Crystal record: Cs4H2FBr (Pmmm)

Cs4H2FBr was modelled from Cs4H3Br (Pmmm) by replacing 33.3% of the H by F in an ordered pattern.

VASP relaxed the cell in HSE06, with PBE PAW potentials (H, F, Br, Cs_sv), a 520 eV cutoff, Gaussian smearing of 0.02 eV, 25% exact exchange screened at 0.2 1/Å, and energies, forces and stresses corrected to twice the k-points along each axis by r2SCAN's change. A copy was also relaxed with r2SCAN (VASP) and the machine-learned potential PET-MAD-S 1.6.

Computing times, on virtual CPUs of a shared Intel Xeon server
Method | k-points | One run
HSE06 (VASP) | 4×3×2 | not given
r2SCAN (VASP) | 6×4×3 | not given
rMS-RPBEl (VASP) | 6×4×3 | not given
MS2 (GPAW) | 6×4×3 | 2.9 min on 6 CPUs
HSEsol (VASP) | 4×3×2 | not given
PET-MAD-S 1.6 | n/a | under 1 s on 1 CPU
One run is the wall time to compute the 8-atom cell from scratch, at fixed geometry with those k-points, plus any analysis of its bands, orbitals and charges, which differs between methods. Semilocal runs correct the energies, forces and stresses of HSE06 (VASP) and HSEsol (VASP) for a coarse k-mesh, and a single run's time leaves them out.

The formation energy's elemental references include the Br2 molecule. The HSE06 k-mesh is coarse, which can put its gap about 0.05 eV off.

Property | HSE06 | r2SCAN | PET-MAD-S 1.6
Band gap (eV) | 3.75 | 3.13 | n/a
Formation energy (eV/atom) | −1.229 | −1.341 | −1.339
Volume per atom (Å³) | 36.68 | 36.19 | 36.03
Bulk modulus (GPa) | n/a | n/a | 13
Harmonic-mean electron mass (m_e) | 0.665 | 0.694 | n/a
Shear modulus (GPa) | n/a | n/a | 7

In HSE06 the gap is nearly direct. Local-orbital LDA in the program SIESTA disagrees on the volume per atom, giving 32.00 Å³. LDA in the program VASP disagrees on the volume per atom, giving 32.30 Å³.

At 0 K, PBEsol in the program GPAW finds it unstable, with imaginary vibration at the zone centre (down to 51i cm⁻¹).

data_Cs4H2FBr
_symmetry_space_group_name_H-M 'Pmmm'
_symmetry_Int_Tables_number 47
_cell_length_a 4.552
_cell_length_b 6.834
_cell_length_c 9.433
_cell_angle_alpha 90
_cell_angle_beta 90
_cell_angle_gamma 90
loop_
_atom_site_label
_atom_site_fract_x
_atom_site_fract_y
_atom_site_fract_z
F1 0 0.5 0
H1 0.5 0 0.2346
Br1 0 0.5 0.5
Cs1 0 0 0
Cs2 0 0 0.5
Cs3 0.5 0.5 0.2095